Relaxed structures: Sc4AsSb3

In Sc4AsSb3, every As atom was replaced by P or Bi. Each began in the structure of Sc4AsSb3, and the atoms and the lattice relaxed within its symmetry.

Sc4AsSb3 (Cmmm), relaxed in AM05 (VASP):
{"group": "Cmmm", "cell": {"a": 8.107, "b": 11.423, "c": 4.024}, "sites": [["As", "2d", 0, 0, 0.5], ["Sb", "2c", 0, 0.5, 0.5], ["Sb", "4e", 0.25, 0.25, 0], ["Sc", "4g", 0.2352, 0, 0], ["Sc", "4j", 0, 0.242, 0.5]]}

Sc4AsSb3 (Cmmm), relaxed in mBEEF (VASP):
{"group": "Cmmm", "cell": {"a": 8.2, "b": 11.552, "c": 4.061}, "sites": [["As", "2d", 0, 0, 0.5], ["Sb", "2c", 0, 0.5, 0.5], ["Sb", "4e", 0.25, 0.25, 0], ["Sc", "4g", 0.2365, 0, 0], ["Sc", "4j", 0, 0.2422, 0.5]]}

Sc4AsSb3 (Cmmm), relaxed in r2SCAN+SOC (our DFT code):
{"group": "Cmmm", "cell": {"a": 8.198, "b": 11.564, "c": 4.077}, "sites": [["As", "2d", 0, 0, 0.5], ["Sb", "2c", 0, 0.5, 0.5], ["Sb", "4e", 0.25, 0.25, 0], ["Sc", "4g", 0.2362, 0, 0], ["Sc", "4j", 0, 0.2424, 0.5]]}

Sc4AsSb3 (Cmmm), relaxed in HSE06 (our DFT code):
{"group": "Cmmm", "cell": {"a": 8.187, "b": 11.545, "c": 4.064}, "sites": [["As", "2d", 0, 0, 0.5], ["Sb", "2c", 0, 0.5, 0.5], ["Sb", "4e", 0.25, 0.25, 0], ["Sc", "4g", 0.2366, 0, 0], ["Sc", "4j", 0, 0.2428, 0.5]]}

Sc4PSb3 (Cmmm), relaxed in HSE06 (our DFT code):
{"group": "Cmmm", "cell": {"a": 8.149, "b": 11.465, "c": 4.026}, "sites": [["P", "2d", 0, 0, 0.5], ["Sb", "2c", 0, 0.5, 0.5], ["Sb", "4e", 0.25, 0.25, 0], ["Sc", "4g", 0.2309, 0, 0], ["Sc", "4j", 0, 0.2393, 0.5]]}

Sc4BiSb3 (Cmmm), relaxed in PBEsol (our DFT code):
{"group": "Cmmm", "cell": {"a": 8.256, "b": 11.673, "c": 4.128}, "sites": [["Bi", "2d", 0, 0, 0.5], ["Sb", "2c", 0, 0.5, 0.5], ["Sb", "4e", 0.25, 0.25, 0], ["Sc", "4g", 0.2451, 0.5, 0], ["Sc", "4j", 0, 0.2524, 0.5]]}

Sc4BiSb3 (Cmmm), relaxed in AM05 (VASP):
{"group": "Cmmm", "cell": {"a": 8.263, "b": 11.683, "c": 4.132}, "sites": [["Bi", "2d", 0, 0, 0.5], ["Sb", "2c", 0, 0.5, 0.5], ["Sb", "4e", 0.25, 0.25, 0], ["Sc", "4g", 0.2449, 0.5, 0], ["Sc", "4j", 0, 0.2525, 0.5]]}

Sc4BiSb3 (Cmmm), relaxed in mBEEF (VASP):
{"group": "Cmmm", "cell": {"a": 8.324, "b": 11.804, "c": 4.188}, "sites": [["Bi", "2d", 0, 0, 0.5], ["Sb", "2c", 0, 0.5, 0.5], ["Sb", "4e", 0.25, 0.25, 0], ["Sc", "4g", 0.2455, 0.5, 0], ["Sc", "4j", 0, 0.2528, 0.5]]}

Sc4BiSb3 (Cmmm), relaxed in r2SCAN+SOC (our DFT code):
{"group": "Cmmm", "cell": {"a": 8.361, "b": 11.82, "c": 4.178}, "sites": [["Bi", "2d", 0, 0, 0.5], ["Sb", "2c", 0, 0.5, 0.5], ["Sb", "4e", 0.25, 0.25, 0], ["Sc", "4g", 0.2454, 0.5, 0], ["Sc", "4j", 0, 0.2523, 0.5]]}

Sc4BiSb3 (Cmmm), relaxed in HSE06 (our DFT code):
{"group": "Cmmm", "cell": {"a": 8.347, "b": 11.803, "c": 4.168}, "sites": [["Bi", "2d", 0, 0, 0.5], ["Sb", "2c", 0, 0.5, 0.5], ["Sb", "4e", 0.25, 0.25, 0], ["Sc", "4g", 0.2458, 0.5, 0], ["Sc", "4j", 0, 0.2521, 0.5]]}
